Zn6B2C3O3 (Pmm2)

This crystal was built from Cd6B2C3O3 (Pmm2; itself made from Ca3BN3 by substitution) by replacing Cd by Zn.

Method
GPAW relaxed the cell in PBE, with GPAW's PBE PAW data sets, plane waves to 800 eV, Gaussian smearing of 0.1 eV. A copy was also relaxed with the machine-learned potential MACE-MPA-0.

Computing times, on virtual CPUs of a shared server
Method | k-points | One run
PBE (GPAW) | 10×5×4 | 4.8 min on 8 CPUs
r2SCAN (VASP) | 10×5×4 | not given
MACE-MPA-0 | n/a | under 1 s on 1 CPU
One run is the wall time to compute the 14-atom cell from scratch, at fixed geometry with those k-points, plus any analysis of its bands, orbitals and charges, which differs between methods.

A machine-learned potential finds that this structure, once disturbed, distorts and gains at least 169 meV per atom. The density of states is a broadened average over interpolated bands, and can be 20% or more from the value at the Fermi level itself. The formation energy's elemental references include diamond-cubic C.

Structure
data_Zn6B2C3O3
_symmetry_space_group_name_H-M 'Pmm2'
_symmetry_Int_Tables_number 25
_cell_length_a 3.034
_cell_length_b 6.535
_cell_length_c 8.368
_cell_angle_alpha 90
_cell_angle_beta 90
_cell_angle_gamma 90
loop_
_atom_site_label
_atom_site_fract_x
_atom_site_fract_y
_atom_site_fract_z
B1 0 0.2249 0.5271
C1 0 0.2538 0.6959
C2 0.5 0 0.013
O1 0 0.2001 0.3731
O2 0.5 0.5 0.9716
Zn1 0 0.2326 0.9533
Zn2 0.5 0 0.2499
Zn3 0.5 0 0.7405
Zn4 0.5 0.5 0.2078
Zn5 0.5 0.5 0.7184

Properties
Formation energy (eV/atom): PBE gives −0.062, MACE-MPA-0 gives −0.114
Volume per atom (Å³): PBE gives 11.85, MACE-MPA-0 gives 11.62
Density of states within 0.4 eV of E_F (states/eV per atom): PBE gives 0.18

It has no band gap in PBE.

Stability
At 0 K, MACE-MPA-0 finds it unstable, with imaginary vibration at the zone centre (down to 222i cm⁻¹).